Relaxed structures: Ba2Au6Ge3

One point defect at a time was put into Ba2Au6Ge3: Ge vacancy; Ge-on-Au antisite (4-fold site); Au interstitial. The perfect cell has 33 atoms. Its lattice was held, and the atoms relaxed.

Ba2Au6Ge3 (P31m), relaxed in r2SCAN:
{"group": "P31m", "cell": {"a": 7.965, "c": 4.656}, "sites": [["Au", "3c", 0, 0.2039, 0.0002], ["Au", "3c", 0, 0.673, 0.5], ["Ba", "2b", "1/3", "2/3", 0.9997], ["Ge", "3c", 0, 0.3391, 0.5]]}

Ba2Au6Ge3 (P31m), relaxed in PBEsol:
{"group": "P31m", "cell": {"a": 7.876, "c": 4.566}, "sites": [["Au", "3c", 0, 0.2029, 0.0002], ["Au", "3c", 0, 0.6832, 0.4996], ["Ba", "2b", "1/3", "2/3", 0.9999], ["Ge", "3c", 0, 0.3491, 0.5002]]}

Ba2Au6Ge3 (P31m), relaxed in r2SCAN+SOC:
{"group": "P31m", "cell": {"a": 7.943, "c": 4.636}, "sites": [["Au", "3c", 0, 0.325, 0.5002], ["Au", "3c", 0, 0.7968, 0.9998], ["Ba", "2b", "1/3", "2/3", 0.0002], ["Ge", "3c", 0, 0.6591, 0.4999]]}

A neutral Ge vacancy in Ba2Au6Ge3 (P31m), 33-atom cell, relaxed in r2SCAN:
32
Lattice="7.9647 0 4.6564 -3.9824 6.8976 4.6564 -3.9824 -6.8976 4.6564" pbc="T T T"
Au 1.292 0 1.588
Ge -1.381 -2.234 2.231
Ge -1.381 2.234 2.231
Au 1.766 0 4.252
Au -0.613 -1.556 4.597
Au -0.613 1.556 4.597
Ba -0.276 -4.83 4.771
Ba -0.276 4.83 4.771
Ge 2.579 0 6.683
Au 5.241 0 6.846
Au 1.286 -2.266 6.898
Ge -5.582 0 6.877
Au 1.286 2.266 6.898
Ge 2.658 -4.46 7.005
Ge -1.355 -2.16 6.979
Au -2.841 0 7.017
Ge -1.355 2.16 6.979
Ge 2.658 4.46 7.005
Au -2.752 -4.255 7.119
Au -2.752 4.255 7.119
Au 1.572 0 9.09
Au 3.597 -5.43 9.224
Ba 0.058 -4.614 9.206
Ba 0.058 4.614 9.206
Au 3.597 5.43 9.224
Ba 3.993 -2.181 9.255
Au -0.919 -1.434 9.348
Au -0.919 1.434 9.348
Ba 3.993 2.181 9.255
Au 1.328 -2.37 11.609
Au 1.328 2.37 11.609
Au -2.127 0 11.653

A neutral Ge vacancy in Ba2Au6Ge3 (P31m), 33-atom cell, relaxed in PBEsol:
32
Lattice="7.8764 0 4.5661 -3.9382 6.8212 4.5661 -3.9382 -6.8212 4.5661" pbc="T T T"
Au 1.236 0 1.551
Ge -1.383 -2.288 2.171
Ge -1.383 2.288 2.171
Au 1.747 0 4.203
Au -0.636 -1.476 4.502
Au -0.636 1.476 4.502
Ba -0.284 -4.773 4.685
Ba -0.284 4.773 4.685
Ge 2.689 0 6.574
Au 5.329 0 6.739
Ge -1.36 -2.171 6.849
Au 1.248 -2.164 6.754
Ge -5.475 0 6.755
Ge -1.36 2.171 6.849
Au 1.248 2.164 6.754
Ge 2.587 -4.352 6.853
Au -2.764 0 6.905
Ge 2.587 4.352 6.853
Au -2.73 -4.249 7.034
Au -2.73 4.249 7.034
Au 1.561 0 8.893
Au 3.52 -5.388 9.025
Ba 0.064 -4.574 9.013
Ba 0.064 4.574 9.013
Au 3.52 5.388 9.025
Ba 3.961 -2.164 9.082
Ba 3.961 2.164 9.082
Au -0.858 -1.402 9.175
Au -0.858 1.402 9.175
Au 1.261 -2.288 11.339
Au 1.261 2.288 11.339
Au -2.098 0 11.436

A neutral Ge-on-Au antisite (4-fold site) in Ba2Au6Ge3 (P31m), 33-atom cell, relaxed in r2SCAN:
33
Lattice="7.9647 0 4.6564 -3.9824 6.8976 4.6564 -3.9824 -6.8976 4.6564" pbc="T T T"
Ge -1.38 -2.307 2.301
Ge 2.723 0 2.284
Ge -1.38 2.307 2.301
Au -0.824 -1.413 4.646
Au 1.618 0 4.586
Au -0.824 1.413 4.646
Ba -0.013 -4.578 4.65
Ba 4.005 -2.283 4.659
Ba 4.005 2.283 4.659
Ba -0.013 4.578 4.65
Au -2.669 -4.608 6.975
Ge 2.609 -4.564 7.008
Ge -1.345 -2.322 6.999
Au 1.3 -2.28 6.977
Ge -5.243 0 7.025
Au -2.604 0 7.015
Ge 2.597 0 6.977
Au 5.304 0 6.974
Ge -1.345 2.322 6.999
Au 1.3 2.28 6.977
Au -2.669 4.608 6.975
Ge 2.609 4.564 7.008
Au 3.392 -5.427 9.305
Ba 3.963 -2.251 9.317
Au -0.834 -1.421 9.34
Ge -6.485 0 9.305
Au -0.834 1.421 9.34
Ba 3.963 2.251 9.317
Au 3.392 5.427 9.305
Au 1.599 0 9.372
Au -2.616 0 11.598
Au 1.315 -2.3 11.664
Au 1.315 2.3 11.664

A neutral Ge-on-Au antisite (4-fold site) in Ba2Au6Ge3 (P31m), 33-atom cell, relaxed in PBEsol:
33
Lattice="7.8764 0 4.5661 -3.9382 6.8212 4.5661 -3.9382 -6.8212 4.5661" pbc="T T T"
Ge -1.383 -2.344 2.268
Ge 2.755 0 2.267
Ge -1.383 2.344 2.268
Au 1.586 0 4.52
Ba -0.02 -4.541 4.562
Ba 3.961 -2.258 4.572
Au -0.81 -1.388 4.569
Au -0.81 1.388 4.569
Ba 3.961 2.258 4.572
Ba -0.02 4.541 4.562
Au -2.673 -4.632 6.849
Au 1.246 -2.183 6.846
Ge 2.668 0 6.844
Au 5.334 0 6.844
Au 1.246 2.183 6.846
Au -2.673 4.632 6.849
Ge 2.554 -4.449 6.861
Ge -1.372 -2.37 6.863
Ge -5.122 0 6.86
Au -2.5 0 6.871
Ge -1.372 2.37 6.863
Ge 2.554 4.449 6.861
Au 3.315 -5.386 9.123
Ba 3.925 -2.236 9.133
Au -0.82 -1.394 9.147
Ge -6.41 0 9.122
Au -0.82 1.394 9.147
Ba 3.925 2.236 9.133
Au 3.315 5.386 9.123
Au 1.574 0 9.169
Au 1.268 -2.205 11.424
Au -2.512 0 11.377
Au 1.268 2.205 11.424

A neutral Au interstitial in Ba2Au6Ge3 (P31m), 33-atom cell, relaxed in r2SCAN:
{"group": "R3m", "cell": {"a": 13.795, "c": 13.969}, "sites": [["Au", "3a", 0, 0, 0.1648], ["Au", "9b", 0.0997, 0.5498, 0.8329], ["Au", "9b", 0.1054, 0.2108, 0.8311], ["Au", "9b", 0.1091, 0.2182, 0.5005], ["Au", "9b", 0.1355, 0.0677, 0.6677], ["Au", "9b", 0.1375, 0.0687, 0.334], ["Au", "9b", 0.1379, 0.069, 0.9962], ["Ba", "18c", 0.0012, 0.334, 0.3326], ["Ge", "9b", 0.2166, 0.4332, 0.8322], ["Ge", "9b", 0.2184, 0.4368, 0.5001], ["Ge", "9b", 0.2213, 0.1106, 0.4991]]}

A neutral Au interstitial in Ba2Au6Ge3 (P31m), 33-atom cell, relaxed in PBEsol:
{"group": "R3m", "cell": {"a": 13.642, "c": 13.698}, "sites": [["Au", "3a", 0, 0, 0.1642], ["Au", "9b", 0.1023, 0.5512, 0.8327], ["Au", "9b", 0.1034, 0.2068, 0.8304], ["Au", "9b", 0.1066, 0.2133, 0.5017], ["Au", "9b", 0.1349, 0.0674, 0.6682], ["Au", "9b", 0.1373, 0.0686, 0.3338], ["Au", "9b", 0.1381, 0.069, 0.9958], ["Ba", "18c", 0.0011, 0.3336, 0.3327], ["Ge", "9b", 0.2144, 0.4287, 0.8319], ["Ge", "9b", 0.2159, 0.4318, 0.4999], ["Ge", "9b", 0.221, 0.442, 0.1662]]}

A neutral Au interstitial in Ba2Au6Ge3 (P31m), 33-atom cell, relaxed in r2SCAN+SOC:
{"group": "R3m", "cell": {"a": 13.757, "c": 13.908}, "sites": [["Au", "3a", 0, 0, 0.1648], ["Au", "9b", 0.1003, 0.5502, 0.8329], ["Au", "9b", 0.1049, 0.2097, 0.8307], ["Au", "9b", 0.1086, 0.2173, 0.5008], ["Au", "9b", 0.1351, 0.0675, 0.6677], ["Au", "9b", 0.1371, 0.0686, 0.3339], ["Au", "9b", 0.1376, 0.0688, 0.9962], ["Ba", "18c", 0.0011, 0.3339, 0.3327], ["Ge", "9b", 0.2161, 0.4322, 0.8322], ["Ge", "9b", 0.218, 0.4361, 0.5003], ["Ge", "9b", 0.222, 0.111, 0.4991]]}
